PbHg2S2Se (C2)

PbHg2S2Se was modelled from CdHg2S2Se (C2; itself made from HgS by substitution) by replacing Cd by Pb.

Method
Structure relaxed by r2SCAN+rVV10 in the program VASP. Also run on that structure: the hybrid HSE06 (VASP). Relaxed separately: rev-vdW-DF2 (VASP).

Computing times, on virtual CPUs of a shared Intel Xeon server
Method | k-points | One run
r2SCAN+rVV10 (VASP) | 7×7×3 | not given
rev-vdW-DF2 (VASP) | 7×7×3 | not given
r2SCAN (VASP) | 7×7×3 | not given
HSE06 (VASP) | 4×4×2 | not given
B3LYP (PySCF) | 4×4×2 | 64 min on 1 CPU
One run is the wall time to compute the 6-atom cell from scratch, at fixed geometry with those k-points, plus any analysis of its bands, orbitals and charges, which differs between methods.

Spin-orbit coupling is left out of the properties listed below, though the crystal holds Hg and Pb. The formation energy's elemental references include the S8 molecule.

Structure
The crystal is monoclinic (C2). Its primitive cell in extended XYZ format, in Å:
6
Lattice="3.6701 -2.1373 0.2893 3.6701 2.1373 0.2893 0.7704 0 10.0096" pbc="T T T"
S 5.364 1.021 3.746
S 2.746 1.021 6.842
Se 3.67 -0.029 0.289
Pb 4.055 -0.896 5.294
Hg 1.863 -0.558 8.422
Hg 6.248 -0.558 2.166

Pb has 6 S at 2.79 to 3.11 Å.

Properties
Property | Method and value
Band gap (eV) | r2SCAN+rVV10 gives 1.34, HSE06 gives 1.84, rev-vdW-DF2 gives 0.96
Formation energy (eV/atom) | r2SCAN+rVV10 gives −0.385, rev-vdW-DF2 gives −0.313
Volume per atom (Å³) | r2SCAN+rVV10 gives 26.01, rev-vdW-DF2 gives 26.03
Harmonic-mean electron mass (m_e) | r2SCAN+rVV10 gives 0.394, rev-vdW-DF2 gives 0.478
Harmonic-mean hole mass (m_e) | r2SCAN+rVV10 gives 0.67, rev-vdW-DF2 gives 0.61

In r2SCAN+rVV10 the gap is indirect; the valence edge is mainly S p and Se p. AK13 in the program VASP disagrees on the harmonic-mean hole mass, giving 0.88 m_e.